Relaxed structures: InGaMgO4

In InGaMgO4, one Mg atom in 4 was replaced by Li or Sb. All runs used one cell of 28 atoms, in which the atoms and the lattice relaxed.

Li substituting for Mg in InGaMgO4 (R3m), 1 in 4, spin-polarized, relaxed in PBE (VASP):
{"group": "R3m", "cell": {"a": 6.774, "c": 25.526}, "sites": [["Ga", "3a", 0, 0, 0.2123], ["Ga", "9b", 0.0006, 0.5003, 0.2114], ["In", "3a", 0, 0, 0.9981], ["In", "9b", 0.1669, 0.3339, 0.3317], ["Li", "3a", 0, 0, 0.7836], ["Mg", "9b", 0.0015, 0.5008, 0.7842], ["O", "3a", 0, 0, 0.1348], ["O", "3a", 0, 0, 0.2892], ["O", "3a", 0, 0, 0.7043], ["O", "3a", 0, 0, 0.8771], ["O", "9b", 0.0004, 0.5002, 0.7055], ["O", "9b", 0.0021, 0.5011, 0.8768], ["O", "9b", 0.0054, 0.5027, 0.1357], ["O", "9b", 0.1676, 0.3351, 0.6214]]}

Sb substituting for Mg in InGaMgO4 (R3m), 1 in 4, relaxed in PBE (VASP):
{"group": "R3m", "cell": {"a": 6.834, "c": 26.446}, "sites": [["Ga", "3a", 0, 0, 0.2123], ["Ga", "9b", 0.0056, 0.5028, 0.216], ["In", "3a", 0, 0, 0.001], ["In", "9b", 0.0058, 0.5029, 0.9959], ["Mg", "9b", 0.0029, 0.5015, 0.7833], ["O", "3a", 0, 0, 0.1352], ["O", "3a", 0, 0, 0.2875], ["O", "3a", 0, 0, 0.6967], ["O", "3a", 0, 0, 0.8714], ["O", "9b", 0.0005, 0.5003, 0.8764], ["O", "9b", 0.0184, 0.5092, 0.1375], ["O", "9b", 0.168, 0.336, 0.0398], ["O", "9b", 0.1711, 0.3423, 0.622], ["Sb", "3a", 0, 0, 0.7829]]}
